Relaxed structures: FePt2Ni

A uniaxial stress strained FePt2Ni along [100]. Positive strain is tensile. The atoms and the rest of the lattice relaxed, so that the only stress is the imposed one.

FePt2Ni (P4/mmm), -1% uniaxial strain along [100], spin-polarized, relaxed in PBEsol (VASP):
{"group": "Pmmm", "cell": {"a": 3.647, "b": 3.772, "c": 3.824}, "sites": [["Fe", "1a", 0, 0, 0], ["Ni", "1g", 0, 0.5, 0.5], ["Pt", "1d", 0.5, 0, 0.5], ["Pt", "1f", 0.5, 0.5, 0]]}

FePt2Ni (P4/mmm), -0.5% uniaxial strain along [100], spin-polarized, relaxed in PBEsol (VASP):
{"group": "Pmmm", "cell": {"a": 3.64, "b": 3.791, "c": 3.817}, "sites": [["Fe", "1a", 0, 0, 0], ["Ni", "1g", 0, 0.5, 0.5], ["Pt", "1d", 0.5, 0, 0.5], ["Pt", "1f", 0.5, 0.5, 0]]}

FePt2Ni (P4/mmm), +0.5% uniaxial strain along [100], spin-polarized, relaxed in PBEsol (VASP):
{"group": "Pmmm", "cell": {"a": 3.626, "b": 3.803, "c": 3.829}, "sites": [["Fe", "1a", 0, 0, 0], ["Ni", "1g", 0, 0.5, 0.5], ["Pt", "1d", 0.5, 0, 0.5], ["Pt", "1f", 0.5, 0.5, 0]]}

FePt2Ni (P4/mmm), +1% uniaxial strain along [100], spin-polarized, relaxed in PBEsol (VASP):
{"group": "Pmmm", "cell": {"a": 3.62, "b": 3.797, "c": 3.848}, "sites": [["Fe", "1a", 0, 0, 0], ["Ni", "1g", 0, 0.5, 0.5], ["Pt", "1d", 0.5, 0, 0.5], ["Pt", "1f", 0.5, 0.5, 0]]}

FePt2Ni (P4/mmm), +1% uniaxial strain along [100], other dimensions held, spin-polarized, relaxed in PBEsol (VASP):
{"group": "Pmmm", "cell": {"a": 3.633, "b": 3.81, "c": 3.848}, "sites": [["Fe", "1a", 0, 0, 0], ["Ni", "1g", 0, 0.5, 0.5], ["Pt", "1d", 0.5, 0, 0.5], ["Pt", "1f", 0.5, 0.5, 0]]}
